Relaxed structures: Li2TaNbO6

One point defect at a time was put into Li2TaNbO6: Li vacancy (site 1 of 2); Nb-on-Li antisite (site 2 of 2); Nb vacancy. The perfect cell has 40 atoms. Its lattice was held, and the atoms relaxed.

A neutral Li vacancy (site 1 of 2) in Li2TaNbO6 (R3), 40-atom cell, spin-polarized, relaxed in PBEsol (VASP):
{"group": "R3", "cell": {"a": 10.276, "c": 13.793}, "sites": [["Li", "3a", 0, 0, 0.7762], ["Li", "9b", 0.0026, 0.5011, 0.2796], ["Li", "9b", 0.0049, 0.5011, 0.7822], ["Nb", "3a", 0, 0, 0.9974], ["Nb", "9b", 0.0067, 0.5041, 0.997], ["O", "9b", 0.0025, 0.6902, 0.2328], ["O", "9b", 0.0032, 0.3134, 0.7308], ["O", "9b", 0.0058, 0.8148, 0.7301], ["O", "9b", 0.0104, 0.2055, 0.2284], ["O", "9b", 0.0154, 0.8511, 0.4031], ["O", "9b", 0.0164, 0.1592, 0.8979], ["O", "9b", 0.1693, 0.0246, 0.5676], ["O", "9b", 0.1721, 0.1469, 0.0652], ["Ta", "3a", 0, 0, 0.494], ["Ta", "9b", 0.0036, 0.5018, 0.4948]]}

A neutral Nb-on-Li antisite (site 2 of 2) in Li2TaNbO6 (R3), 40-atom cell, spin-polarized, relaxed in PBEsol (VASP):
{"group": "R3", "cell": {"a": 10.276, "c": 13.793}, "sites": [["Li", "3a", 0, 0, 0.2827], ["Li", "9b", 0.0069, 0.5037, 0.2775], ["Li", "9b", 0.168, 0.3378, 0.1108], ["Nb", "3a", 0, 0, 0.8031], ["Nb", "3a", 0, 0, 0.9915], ["Nb", "9b", 0.0045, 0.4989, 0.9925], ["O", "9b", 0.0028, 0.6871, 0.2339], ["O", "9b", 0.0053, 0.8231, 0.7331], ["O", "9b", 0.0065, 0.1867, 0.2332], ["O", "9b", 0.0068, 0.3161, 0.7317], ["O", "9b", 0.0136, 0.1685, 0.8982], ["O", "9b", 0.0193, 0.8567, 0.4002], ["O", "9b", 0.1719, 0.1526, 0.0659], ["O", "9b", 0.1728, 0.0252, 0.5657], ["Ta", "3a", 0, 0, 0.4949], ["Ta", "9b", 0.1695, 0.8252, 0.8248]]}

A neutral Nb vacancy in Li2TaNbO6 (R3), 40-atom cell, spin-polarized, relaxed in PBEsol (VASP):
{"group": "R3", "cell": {"a": 10.276, "c": 13.793}, "sites": [["Li", "3a", 0, 0, 0.2771], ["Li", "3a", 0, 0, 0.8305], ["Li", "9b", 0.1669, 0.3437, 0.1112], ["Li", "9b", 0.1695, 0.345, 0.6141], ["Nb", "9b", 0.0021, 0.5035, 0.9963], ["O", "9b", 0.0018, 0.813, 0.7345], ["O", "9b", 0.0052, 0.3165, 0.727], ["O", "9b", 0.0121, 0.1685, 0.8942], ["O", "9b", 0.0133, 0.1868, 0.2253], ["O", "9b", 0.0203, 0.6688, 0.9032], ["O", "9b", 0.0228, 0.8632, 0.3987], ["O", "9b", 0.125, 0.6827, 0.724], ["O", "9b", 0.1758, 0.0283, 0.5639], ["Ta", "3a", 0, 0, 0.499], ["Ta", "9b", 0.0023, 0.4914, 0.4978]]}
